Relaxed structures: Rb3GaF6

In Rb3GaF6, a fraction x of the Rb atoms was replaced by Cs. Every composition used one cell of 10 atoms with 3 of these sites, and the atoms and the lattice relaxed.

CsRb2GaF6 (P-1), relaxed in r2SCAN:
{"group": "P-1", "cell": {"a": 6.208, "b": 6.427, "c": 6.499, "alpha": 63.34, "beta": 62.73, "gamma": 61.89}, "sites": [["Cs", "1a", 0, 0, 0], ["F", "2i", 0.2308, 0.3641, 0.6548], ["F", "2i", 0.2673, 0.7869, 0.6022], ["F", "2i", 0.4128, 0.6499, 0.2078], ["Ga", "1h", 0.5, 0.5, 0.5], ["Rb", "2i", 0.2464, 0.2581, 0.271]]}

Cs3GaF6 (P-1), relaxed in r2SCAN:
{"group": "P-1", "cell": {"a": 6.547, "b": 6.562, "c": 6.669, "alpha": 61.35, "beta": 61.27, "gamma": 60.2}, "sites": [["Cs", "1a", 0, 0, 0], ["Cs", "2i", 0.2472, 0.251, 0.2585], ["F", "2i", 0.2529, 0.7329, 0.3474], ["F", "2i", 0.3189, 0.639, 0.7562], ["F", "2i", 0.3237, 0.2747, 0.6704], ["Ga", "1h", 0.5, 0.5, 0.5]]}
